Relaxed structures: SnGe3Se2Te2

In SnGe3Se2Te2, every Ge atom was replaced by Cd, Hg or Pb. Each began in the structure of SnGe3Se2Te2, and the atoms and the lattice relaxed within its symmetry.

SnCd3Se2Te2 (C2/m), held on the lattice of SnGe3Se2Te2, relaxed in PBEsol (VASP):
{"group": "C2/m", "cell": {"a": 13.701, "b": 4.126, "c": 7.131, "beta": 100.05}, "sites": [["Cd", "2a", 0, 0, 0], ["Cd", "4i", 0.2387, 0, 0.7733], ["Se", "4i", 0.1245, 0.5, 0.8786], ["Sn", "2d", 0, 0.5, 0.5], ["Te", "4i", 0.1329, 0, 0.3624]]}
